Relaxed structures: Ni3Sn

Films of Ni3Sn were cut with (0001) or (10-10) faces. Each has the bulk's composition, and bare surfaces. The in-plane lattice was held at the bulk's, and all atoms relaxed.

The (10-10) surface of Ni3Sn (P63/mmc), 9.1 Å film, relaxed in PBEsol (VASP):
16
Lattice="5.2312 0 0 0 4.1929 0 0 0 20.5506" pbc="T T F"
Sn 0 1.048 6.465
Ni 2.616 1.048 6.767
Ni 1.378 3.145 7.273
Ni 3.853 3.145 7.273
Ni 1.329 1.048 8.772
Ni 3.902 1.048 8.772
Ni 2.616 3.145 9.443
Sn 0 3.145 9.505
Sn 2.616 1.048 11.046
Ni 0 1.048 11.107
Ni 1.286 3.145 11.778
Ni 3.945 3.145 11.778
Ni 1.238 1.048 13.278
Ni 3.994 1.048 13.278
Ni 0 3.145 13.783
Sn 2.616 3.145 14.085

The (10-10) surface of Ni3Sn (P63/mmc), 9.1 Å film, relaxed in LDA (CP2K):
16
Lattice="5.1886 0 0 0 4.1361 0 0 0 20.5506" pbc="T T F"
Sn 0 1.034 6.474
Ni 2.594 1.034 6.811
Ni 1.377 3.102 7.309
Ni 3.812 3.102 7.309
Ni 1.321 1.034 8.78
Ni 3.868 1.034 8.78
Ni 2.594 3.102 9.449
Sn 0 3.102 9.513
Sn 2.594 1.034 11.037
Ni 0 1.034 11.102
Ni 1.274 3.102 11.771
Ni 3.915 3.102 11.771
Ni 1.218 1.034 13.241
Ni 3.971 1.034 13.241
Ni 0 3.102 13.74
Sn 2.594 3.102 14.077
